Co2Ag (I4/mmm)

The starting structure is that of Co (P6_3/mmc), with 1/3 of the Co replaced by Ag in one ordered arrangement.

The geometry is from PBEsol (VASP, 450 eV cutoff) under symmetry constraints. Values from the machine-learned potential PET-OMat-S follow a separate relaxation.

Computing times, on virtual CPUs of a shared server
Method | k-points | Work | Runs | Total CPU time
PBEsol (VASP) | 9×9×1 or 15×15×15 | 5 cells of 3 to 15 atoms, relaxed, some with phonons and elastic constants | 47 | 12 h
PET-OMat-S | n/a | 5 cells of 3 to 15 atoms, relaxed, some with phonons and elastic constants | 45 | under 20 s
This crystal was computed as one of a series. A total includes any relaxation, mostly from another method's geometry, and further runs for band edges, spin states, other properties or references, whose cells and meshes can differ.

The Fermi velocity is from interpolated bands, which at times puts it 10 to 20% too low. The density of states is a broadened average over interpolated bands, and can be 20% or more from the value at the Fermi level itself. Bulk Co2Ag was computed with parallel spins. At its relaxed geometry under PBEsol, one antiparallel start ends about 255 meV per magnetic atom higher, and no other order was tried.

data_Co2Ag
_symmetry_space_group_name_H-M 'I4/mmm'
_symmetry_Int_Tables_number 139
_cell_length_a 2.67
_cell_length_b 2.67
_cell_length_c 10.588
_cell_angle_alpha 90
_cell_angle_beta 90
_cell_angle_gamma 90
loop_
_atom_site_label
_atom_site_fract_x
_atom_site_fract_y
_atom_site_fract_z
Co1 0 0 0.1855
Ag1 0 0 0.5

Property | PBEsol | PET-OMat-S
Formation energy (eV/atom) | 0.271 | 0.269
Spin moment per atom (μB) | 1.08 | n/a
Volume per atom (Å³) | 12.58 | 13.26
Bulk modulus (GPa) | 167 | 131
Density of states at E_F (states/eV per atom) | 0.81 | n/a
Shear modulus (GPa) | 69 | 54
Debye temperature from elasticity (K) | 378 | 336
Highest phonon at Γ (cm⁻¹) | 265 | 241
Mean Fermi velocity (10⁵ m/s) | 3.6 | n/a

It has no band gap in PBEsol, and the states at the Fermi level are mainly Co d.

At 0 K, PBEsol finds no imaginary vibration at the zone centre. In PBEsol it is unstable against its elements.